Relaxed structures: Mo2STe3

In Mo2STe3, every Mo atom was replaced by V, Sn, W or Re. Each began in the structure of Mo2STe3, and the atoms and the lattice relaxed within its symmetry.

Mo2STe3 (P-3m1), relaxed in optPBE-vdW (VASP):
{"group": "P-3m1", "cell": {"a": 3.486, "c": 28.204}, "sites": [["Mo", "2d", "1/3", "2/3", 0.3695], ["Mo", "2d", "1/3", "2/3", 0.8931], ["S", "2d", "1/3", "2/3", 0.0556], ["Te", "2d", "1/3", "2/3", 0.1735], ["Te", "2d", "1/3", "2/3", 0.5648], ["Te", "2d", "1/3", "2/3", 0.6962]]}

V2STe3 (P-3m1), spin-polarized, relaxed in rVV10 (our DFT code):
{"group": "P-3m1", "cell": {"a": 3.543, "c": 26.862}, "sites": [["S", "2d", "1/3", "2/3", 0.0544], ["Te", "2d", "1/3", "2/3", 0.1709], ["Te", "2d", "1/3", "2/3", 0.5653], ["Te", "2d", "1/3", "2/3", 0.6984], ["V", "2d", "1/3", "2/3", 0.3682], ["V", "2d", "1/3", "2/3", 0.8992]]}

V2STe3 (P-3m1), spin-polarized, relaxed in optPBE-vdW (VASP):
{"group": "P-3m1", "cell": {"a": 3.53, "c": 27.439}, "sites": [["S", "2d", "1/3", "2/3", 0.0559], ["Te", "2d", "1/3", "2/3", 0.17], ["Te", "2d", "1/3", "2/3", 0.5666], ["Te", "2d", "1/3", "2/3", 0.6967], ["V", "2d", "1/3", "2/3", 0.3683], ["V", "2d", "1/3", "2/3", 0.8983]]}

Sn2STe3 (P-3m1), unstable to distortion according to a learned potential, relaxed in r2SCAN+rVV10 (our DFT code):
{"group": "P-3m1", "cell": {"a": 4.008, "c": 25.515}, "sites": [["S", "2d", "1/3", "2/3", 0.0547], ["Sn", "2d", "1/3", "2/3", 0.3686], ["Sn", "2d", "1/3", "2/3", 0.8929], ["Te", "2d", "1/3", "2/3", 0.199], ["Te", "2d", "1/3", "2/3", 0.5616], ["Te", "2d", "1/3", "2/3", 0.7196]]}

Sn2STe3 (P-3m1), unstable to distortion according to a learned potential, relaxed in rVV10 (our DFT code):
{"group": "P-3m1", "cell": {"a": 4.11, "c": 25.849}, "sites": [["S", "2d", "1/3", "2/3", 0.052], ["Sn", "2d", "1/3", "2/3", 0.3714], ["Sn", "2d", "1/3", "2/3", 0.8968], ["Te", "2d", "1/3", "2/3", 0.1993], ["Te", "2d", "1/3", "2/3", 0.5588], ["Te", "2d", "1/3", "2/3", 0.7201]]}

Sn2STe3 (P-3m1), unstable to distortion according to a learned potential, relaxed in optPBE-vdW (VASP):
{"group": "P-3m1", "cell": {"a": 4.09, "c": 26.232}, "sites": [["S", "2d", "1/3", "2/3", 0.0553], ["Sn", "2d", "1/3", "2/3", 0.37], ["Sn", "2d", "1/3", "2/3", 0.8939], ["Te", "2d", "1/3", "2/3", 0.2008], ["Te", "2d", "1/3", "2/3", 0.5615], ["Te", "2d", "1/3", "2/3", 0.7202]]}

W2STe3 (P-3m1), relaxed in optPBE-vdW (VASP):
{"group": "P-3m1", "cell": {"a": 3.483, "c": 28.281}, "sites": [["S", "2d", "1/3", "2/3", 0.0559], ["Te", "2d", "1/3", "2/3", 0.1739], ["Te", "2d", "1/3", "2/3", 0.5646], ["Te", "2d", "1/3", "2/3", 0.6963], ["W", "2d", "1/3", "2/3", 0.3696], ["W", "2d", "1/3", "2/3", 0.8926]]}

Re2STe3 (P-3m1), unstable to distortion according to a learned potential, relaxed in r2SCAN+rVV10 (our DFT code) (doubtful: two programs disagree under rVV10):
{"group": "P-3m1", "cell": {"a": 3.538, "c": 26.387}, "sites": [["Re", "2d", "1/3", "2/3", 0.3697], ["Re", "2d", "1/3", "2/3", 0.8934], ["S", "2d", "1/3", "2/3", 0.0574], ["Te", "2d", "1/3", "2/3", 0.1732], ["Te", "2d", "1/3", "2/3", 0.5649], ["Te", "2d", "1/3", "2/3", 0.6955]]}

Re2STe3 (P-3m1), unstable to distortion according to a learned potential, relaxed in rVV10 (our DFT code) (doubtful: two programs disagree under rVV10):
{"group": "P-3m1", "cell": {"a": 3.565, "c": 26.729}, "sites": [["Re", "2d", "1/3", "2/3", 0.369], ["Re", "2d", "1/3", "2/3", 0.8946], ["S", "2d", "1/3", "2/3", 0.056], ["Te", "2d", "1/3", "2/3", 0.1737], ["Te", "2d", "1/3", "2/3", 0.5638], ["Te", "2d", "1/3", "2/3", 0.698]]}

Re2STe3 (P-3m1), unstable to distortion according to a learned potential, relaxed in optPBE-vdW (VASP):
{"group": "P-3m1", "cell": {"a": 3.581, "c": 26.986}, "sites": [["Re", "2d", "1/3", "2/3", 0.3698], ["Re", "2d", "1/3", "2/3", 0.8931], ["S", "2d", "1/3", "2/3", 0.0581], ["Te", "2d", "1/3", "2/3", 0.173], ["Te", "2d", "1/3", "2/3", 0.5652], ["Te", "2d", "1/3", "2/3", 0.6951]]}

Sn2STe3 (P-3m1), held on the lattice of Mo2STe3, relaxed in r2SCAN+rVV10 (our DFT code) (doubtful: two programs disagree under rVV10):
{"group": "P-3m1", "cell": {"a": 3.445, "c": 27.556}, "sites": [["S", "2d", "1/3", "2/3", 0.0442], ["Sn", "2d", "1/3", "2/3", 0.3683], ["Sn", "2d", "1/3", "2/3", 0.8997], ["Te", "2d", "1/3", "2/3", 0.1877], ["Te", "2d", "1/3", "2/3", 0.5497], ["Te", "2d", "1/3", "2/3", 0.7152]]}

Sn2STe3 (P-3m1), held on the lattice of Mo2STe3, relaxed in rVV10 (our DFT code) (doubtful: two programs disagree under rVV10):
{"group": "P-3m1", "cell": {"a": 3.499, "c": 27.641}, "sites": [["S", "2d", "1/3", "2/3", 0.042], ["Sn", "2d", "1/3", "2/3", 0.3677], ["Sn", "2d", "1/3", "2/3", 0.9013], ["Te", "2d", "1/3", "2/3", 0.1883], ["Te", "2d", "1/3", "2/3", 0.5479], ["Te", "2d", "1/3", "2/3", 0.7172]]}

Sn2STe3 (P-3m1), held on the lattice of Mo2STe3, relaxed in optPBE-vdW (VASP):
{"group": "P-3m1", "cell": {"a": 3.486, "c": 28.197}, "sites": [["S", "2d", "1/3", "2/3", 0.0435], ["Sn", "2d", "1/3", "2/3", 0.3675], ["Sn", "2d", "1/3", "2/3", 0.9007], ["Te", "2d", "1/3", "2/3", 0.1885], ["Te", "2d", "1/3", "2/3", 0.5481], ["Te", "2d", "1/3", "2/3", 0.7165]]}
